Relaxed structures: InSe

In InSe, a fraction x of the Se atoms was replaced by S. Every composition used one cell of 8 atoms with 4 of these sites, and the atoms and the lattice relaxed.

InSe (P-1), relaxed in r2SCAN+D3(BJ) (VASP):
{"group": "P-1", "cell": {"a": 4.103, "b": 4.757, "c": 6.212, "alpha": 70.87, "beta": 70.74, "gamma": 89.95}, "sites": [["In", "2i", 0.1128, 0.462, 0.7745], ["Se", "2i", 0.3416, 0.848, 0.3163]]}

InSe (P-1), relaxed in rev-vdW-DF2 (VASP):
{"group": "P-1", "cell": {"a": 4.157, "b": 4.608, "c": 6.302, "alpha": 70.6, "beta": 70.8, "gamma": 89.93}, "sites": [["In", "2i", 0.1145, 0.4727, 0.7714], ["Se", "2i", 0.3447, 0.8616, 0.3096]]}

InSe (P-1), relaxed in HSE06+D3 (VASP) (doubtful: it relaxed to a cell whose proportions differ from the given one's by over 8%):
{"group": "P-1", "cell": {"a": 4.074, "b": 5.112, "c": 6.109, "alpha": 71.56, "beta": 70.53, "gamma": 89.99}, "sites": [["In", "2i", 0.1117, 0.4501, 0.7766], ["Se", "2i", 0.3376, 0.8296, 0.3247]]}

In4Se3S (P1), relaxed in rev-vdW-DF2 (VASP):
8
Lattice="-1.6724 4.1175 4.2541 -1.6737 -4.1088 4.2446 5.9167 -2.0554 0.0888" pbc="T T T"
In 0.579 0 2.067
In 3.682 -2.009 2.319
S 2.646 -0.001 3.62
Se 2.646 -4.107 3.746
Se -0.068 -2.039 4.854
Se -0.076 2.053 4.859
In -1.124 0.006 6.306
In 1.996 -2.09 6.578

In4Se3S (P1), relaxed in HSE06+D3 (VASP) (doubtful: it relaxed to a cell whose proportions differ from the given one's by over 8%):
8
Lattice="-1.7026 4.0352 4.781 -1.7029 -4.0324 4.7761 5.7312 -2.0164 -0.014" pbc="T T T"
In 0.528 0.009 2.165
In 3.512 -1.988 2.637
S 2.463 -0.003 3.84
Se 2.457 -4.031 3.993
Se -0.12 -2.002 5.577
Se -0.142 2.008 5.584
In -1.198 -0.006 6.952
In 1.803 -2.042 7.424

In2SeS (P1), relaxed in r2SCAN+D3(BJ) (VASP) (doubtful):
8
Lattice="-1.665 4.0255 4.3335 -1.6663 -4.0226 4.3295 5.8041 -2.011 0.0577" pbc="T T T"
In 0.554 0.001 1.98
In 3.593 -2.011 2.317
Se 2.553 -4.023 3.741
Se 2.553 0.001 3.743
S -0.089 -2.009 5.069
S -0.088 2.015 5.071
In -1.112 0.003 6.312
In 1.927 -2.009 6.648

In2SeS (P1), relaxed in rev-vdW-DF2 (VASP):
8
Lattice="-1.6597 4.0718 4.2035 -1.6605 -4.066 4.1972 5.8819 -2.0337 0.0926" pbc="T T T"
In 0.574 0 1.975
In 3.656 -2.031 2.224
Se 2.626 -4.067 3.703
Se 2.627 0.002 3.706
S -0.073 -2.03 4.881
S -0.073 2.039 4.884
In -1.086 0.003 6.175
In 1.996 -2.028 6.425

In2SeS (P1), relaxed in HSE06+D3 (VASP) (doubtful: it relaxed to a cell whose proportions differ from the given one's by over 8%):
8
Lattice="-1.6954 3.9933 4.7147 -1.6939 -3.9959 4.7165 5.7036 -1.9982 -0.0135" pbc="T T T"
In 0.524 -0.001 2.073
In 3.493 -1.998 2.536
Se 2.445 -3.995 3.928
Se 2.444 -0.001 3.927
S -0.137 -2 5.583
S -0.138 1.995 5.583
In -1.171 -0.003 6.789
In 1.798 -1.999 7.252

In4SeS3 (P1), relaxed in rev-vdW-DF2 (VASP):
8
Lattice="-1.6464 4.0324 4.1274 -1.6476 -4.0236 4.1179 5.861 -2.013 0.0996" pbc="T T T"
In 0.559 0.007 1.969
In 3.633 -2.05 2.199
S 2.631 -4.029 3.549
Se 2.625 0.006 3.674
S -0.063 -2.016 4.775
S -0.067 2.03 4.784
In -1.055 -0.001 6.112
In 2.005 -1.965 6.317

In4SeS3 (P1), relaxed in HSE06+D3 (VASP) (doubtful: it relaxed to a cell whose proportions differ from the given one's by over 8%):
8
Lattice="-1.6881 3.9584 4.6351 -1.6888 -3.9569 4.6316 5.6858 -1.9781 -0.0155" pbc="T T T"
In 0.512 -0.001 2.061
In 3.472 -2.003 2.513
S 2.449 -3.96 3.753
Se 2.433 0.003 3.908
S -0.141 -1.987 5.466
S -0.131 1.992 5.467
In -1.152 0.002 6.696
In 1.793 -1.952 7.142

InS (P-1), relaxed in r2SCAN+D3(BJ) (VASP):
{"group": "P-1", "cell": {"a": 3.952, "b": 4.431, "c": 6.104, "alpha": 70.45, "beta": 71.14, "gamma": 89.97}, "sites": [["In", "2i", 0.1162, 0.4745, 0.7681], ["S", "2i", 0.3419, 0.8448, 0.3158]]}

InS (P-1), relaxed in rev-vdW-DF2 (VASP):
{"group": "P-1", "cell": {"a": 3.988, "b": 4.336, "c": 6.175, "alpha": 109.68, "beta": 108.83, "gamma": 90.08}, "sites": [["In", "2i", 0.118, 0.4864, 0.2348], ["S", "2i", 0.3448, 0.854, 0.6891]]}

InS (P-1), relaxed in HSE06+D3 (VASP) (doubtful: it relaxed to a cell whose proportions differ from the given one's by over 8%):
{"group": "P-1", "cell": {"a": 3.923, "b": 4.809, "c": 6.003, "alpha": 109.26, "beta": 109.07, "gamma": 90.01}, "sites": [["In", "2i", 0.1136, 0.4532, 0.2271], ["S", "2i", 0.3378, 0.8255, 0.6755]]}
